Relaxed structures: Sc2Al

Films of Sc2Al with (11-20) faces were cut to different thicknesses. Each has the bulk's composition, and bare surfaces. The in-plane lattice was held at the bulk's, and all atoms relaxed.

The (11-20) surface of Sc2Al (P63/mmc), 4.9 Å film, relaxed in PBE (GPAW):
12
Lattice="6.155 0 0 0 8.4772 0 0 0 15.4502" pbc="T T F"
Sc 1.539 1.187 6.193
Sc 4.616 7.29 6.193
Al 4.616 1.662 6.708
Al 1.539 6.815 6.708
Sc 0 4.239 6.834
Sc 3.078 4.239 6.834
Sc 0 0 8.616
Sc 3.078 0 8.616
Al 1.539 2.577 8.742
Al 4.616 5.901 8.742
Sc 4.616 3.052 9.258
Sc 1.539 5.426 9.258
